Relaxed structures: Mg5RhCu4

One point defect at a time was put into Mg5RhCu4: Mg vacancy (site 3 of 3); Cu vacancy (14-fold site); Mg-on-Cu antisite (14-fold site). The perfect cell has 40 atoms. Its lattice was held, and the atoms relaxed.

Mg5RhCu4 (P4/mmm), relaxed in r2SCAN:
{"group": "P4/mmm", "cell": {"a": 3.12, "c": 15.528}, "sites": [["Cu", "2h", 0.5, 0.5, 0.1013], ["Cu", "2h", 0.5, 0.5, 0.3037], ["Mg", "1a", 0, 0, 0], ["Mg", "2g", 0, 0, 0.202], ["Mg", "2g", 0, 0, 0.4048], ["Rh", "1d", 0.5, 0.5, 0.5]]}

Mg5RhCu4 (P4/mmm), relaxed in PBEsol:
{"group": "P4/mmm", "cell": {"a": 3.113, "c": 15.456}, "sites": [["Cu", "2h", 0.5, 0.5, 0.1012], ["Cu", "2h", 0.5, 0.5, 0.3037], ["Mg", "1a", 0, 0, 0], ["Mg", "2g", 0, 0, 0.2021], ["Mg", "2g", 0, 0, 0.4045], ["Rh", "1d", 0.5, 0.5, 0.5]]}

A neutral Mg vacancy (site 3 of 3) in Mg5RhCu4 (P4/mmm), 40-atom cell, relaxed in r2SCAN:
{"group": "I4mm", "cell": {"a": 6.24, "c": 31.056}, "sites": [["Cu", "8c", 0.2096, 0.2096, 0.1583], ["Cu", "8c", 0.2378, 0.2378, 0.5513], ["Cu", "8c", 0.2467, 0.2467, 0.8466], ["Cu", "8c", 0.2482, 0.2482, 0.9487], ["Mg", "2a", 0, 0, 0.0005], ["Mg", "2a", 0, 0, 0.0963], ["Mg", "2a", 0, 0, 0.2968], ["Mg", "2a", 0, 0, 0.3977], ["Mg", "2a", 0, 0, 0.4981], ["Mg", "2a", 0, 0, 0.6065], ["Mg", "2a", 0, 0, 0.7016], ["Mg", "2a", 0, 0, 0.7934], ["Mg", "2a", 0, 0, 0.898], ["Mg", "4b", 0, 0.5, 0.0004], ["Mg", "4b", 0, 0.5, 0.1036], ["Mg", "4b", 0, 0.5, 0.2024], ["Mg", "4b", 0, 0.5, 0.296], ["Mg", "4b", 0, 0.5, 0.3981], ["Rh", "8c", 0.2416, 0.2416, 0.247]]}

A neutral Mg vacancy (site 3 of 3) in Mg5RhCu4 (P4/mmm), 40-atom cell, relaxed in PBEsol:
{"group": "I4mm", "cell": {"a": 6.227, "c": 30.913}, "sites": [["Cu", "8c", 0.2079, 0.2079, 0.1586], ["Cu", "8c", 0.2363, 0.2363, 0.5513], ["Cu", "8c", 0.2459, 0.2459, 0.8465], ["Cu", "8c", 0.2477, 0.2477, 0.9487], ["Mg", "2a", 0, 0, 0.0007], ["Mg", "2a", 0, 0, 0.0961], ["Mg", "2a", 0, 0, 0.2972], ["Mg", "2a", 0, 0, 0.3976], ["Mg", "2a", 0, 0, 0.4977], ["Mg", "2a", 0, 0, 0.6069], ["Mg", "2a", 0, 0, 0.7016], ["Mg", "2a", 0, 0, 0.7931], ["Mg", "2a", 0, 0, 0.898], ["Mg", "4b", 0, 0.5, 0.0004], ["Mg", "4b", 0, 0.5, 0.1037], ["Mg", "4b", 0, 0.5, 0.2022], ["Mg", "4b", 0, 0.5, 0.296], ["Mg", "4b", 0, 0.5, 0.398], ["Rh", "8c", 0.2404, 0.2404, 0.2469]]}

A neutral Cu vacancy (14-fold site) in Mg5RhCu4 (P4/mmm), 40-atom cell, relaxed in r2SCAN:
{"group": "I4mm", "cell": {"a": 6.24, "c": 31.056}, "sites": [["Cu", "2a", 0, 0, 0.0984], ["Cu", "2a", 0, 0, 0.2011], ["Cu", "2a", 0, 0, 0.2982], ["Cu", "2a", 0, 0, 0.5985], ["Cu", "2a", 0, 0, 0.6983], ["Cu", "2a", 0, 0, 0.8017], ["Cu", "2a", 0, 0, 0.9017], ["Cu", "4b", 0, 0.5, 0.0981], ["Cu", "4b", 0, 0.5, 0.1994], ["Cu", "4b", 0, 0.5, 0.3016], ["Cu", "4b", 0, 0.5, 0.4016], ["Mg", "8c", 0.246, 0.246, 0.452], ["Mg", "8c", 0.2477, 0.2477, 0.3511], ["Mg", "8c", 0.2478, 0.2478, 0.7502], ["Mg", "8c", 0.2481, 0.2481, 0.0475], ["Mg", "8c", 0.2491, 0.2491, 0.1491], ["Rh", "2a", 0, 0, 0.5024], ["Rh", "2a", 0, 0, 0.9988], ["Rh", "4b", 0, 0.5, 0.4991]]}

A neutral Cu vacancy (14-fold site) in Mg5RhCu4 (P4/mmm), 40-atom cell, relaxed in PBEsol:
{"group": "I4mm", "cell": {"a": 6.227, "c": 30.913}, "sites": [["Cu", "2a", 0, 0, 0.0985], ["Cu", "2a", 0, 0, 0.2014], ["Cu", "2a", 0, 0, 0.2978], ["Cu", "2a", 0, 0, 0.5982], ["Cu", "2a", 0, 0, 0.6981], ["Cu", "2a", 0, 0, 0.8023], ["Cu", "2a", 0, 0, 0.9018], ["Cu", "4b", 0, 0.5, 0.0981], ["Cu", "4b", 0, 0.5, 0.1994], ["Cu", "4b", 0, 0.5, 0.3017], ["Cu", "4b", 0, 0.5, 0.4015], ["Mg", "8c", 0.245, 0.245, 0.4517], ["Mg", "8c", 0.2468, 0.2468, 0.3513], ["Mg", "8c", 0.2472, 0.2472, 0.7502], ["Mg", "8c", 0.2476, 0.2476, 0.0475], ["Mg", "8c", 0.249, 0.249, 0.1491], ["Rh", "2a", 0, 0, 0.5027], ["Rh", "2a", 0, 0, 0.9983], ["Rh", "4b", 0, 0.5, 0.499]]}

A neutral Mg-on-Cu antisite (14-fold site) in Mg5RhCu4 (P4/mmm), 40-atom cell, relaxed in r2SCAN:
{"group": "I4mm", "cell": {"a": 6.24, "c": 31.056}, "sites": [["Cu", "2a", 0, 0, 0.0981], ["Cu", "2a", 0, 0, 0.198], ["Cu", "2a", 0, 0, 0.301], ["Cu", "2a", 0, 0, 0.6007], ["Cu", "2a", 0, 0, 0.6993], ["Cu", "2a", 0, 0, 0.7954], ["Cu", "2a", 0, 0, 0.9015], ["Cu", "4b", 0, 0.5, 0.099], ["Cu", "4b", 0, 0.5, 0.1986], ["Cu", "4b", 0, 0.5, 0.2981], ["Cu", "4b", 0, 0.5, 0.4018], ["Mg", "2a", 0, 0, 0.4038], ["Mg", "8c", 0.2392, 0.2392, 0.9552], ["Mg", "8c", 0.2408, 0.2408, 0.8479], ["Mg", "8c", 0.2458, 0.2458, 0.5493], ["Mg", "8c", 0.2476, 0.2476, 0.2485], ["Mg", "8c", 0.2496, 0.2496, 0.1491], ["Rh", "2a", 0, 0, 0.0049], ["Rh", "2a", 0, 0, 0.4985], ["Rh", "4b", 0, 0.5, 0.002]]}

A neutral Mg-on-Cu antisite (14-fold site) in Mg5RhCu4 (P4/mmm), 40-atom cell, relaxed in PBEsol:
{"group": "I4mm", "cell": {"a": 6.227, "c": 30.913}, "sites": [["Cu", "2a", 0, 0, 0.098], ["Cu", "2a", 0, 0, 0.198], ["Cu", "2a", 0, 0, 0.3011], ["Cu", "2a", 0, 0, 0.6009], ["Cu", "2a", 0, 0, 0.6994], ["Cu", "2a", 0, 0, 0.7952], ["Cu", "2a", 0, 0, 0.9013], ["Cu", "4b", 0, 0.5, 0.099], ["Cu", "4b", 0, 0.5, 0.1986], ["Cu", "4b", 0, 0.5, 0.298], ["Cu", "4b", 0, 0.5, 0.4018], ["Mg", "2a", 0, 0, 0.4039], ["Mg", "8c", 0.2388, 0.2388, 0.955], ["Mg", "8c", 0.2407, 0.2407, 0.848], ["Mg", "8c", 0.2453, 0.2453, 0.5495], ["Mg", "8c", 0.2474, 0.2474, 0.2485], ["Mg", "8c", 0.2494, 0.2494, 0.149], ["Rh", "2a", 0, 0, 0.0052], ["Rh", "2a", 0, 0, 0.4983], ["Rh", "4b", 0, 0.5, 0.002]]}
